Relaxed structures: LaPb2TaO6

In LaPb2TaO6, every Pb atom was replaced by Ge, Sn or Ba. Each began in the structure of LaPb2TaO6, and the atoms and the lattice relaxed within its symmetry.

LaBa2TaO6 (C2/m), relaxed in PBEsol (VASP):
{"group": "C2/m", "cell": {"a": 10.486, "b": 6.063, "c": 6.148, "beta": 125.12}, "sites": [["Ba", "4i", 0.2477, 0, 0.2405], ["La", "2c", 0, 0, 0.5], ["O", "4i", 0.2273, 0.5, 0.2986], ["O", "8j", 0.0396, 0.2677, 0.8138], ["Ta", "2b", 0, 0.5, 0]]}

LaBa2TaO6 (C2/m), held on the lattice of LaPb2TaO6, relaxed in PBEsol (VASP):
{"group": "C2/m", "cell": {"a": 10.036, "b": 5.892, "c": 6.188, "beta": 123.49}, "sites": [["Ba", "4i", 0.2423, 0, 0.2354], ["La", "2c", 0, 0, 0.5], ["O", "4i", 0.2257, 0.5, 0.3012], ["O", "8j", 0.0466, 0.2623, 0.8224], ["Ta", "2b", 0, 0.5, 0]]}
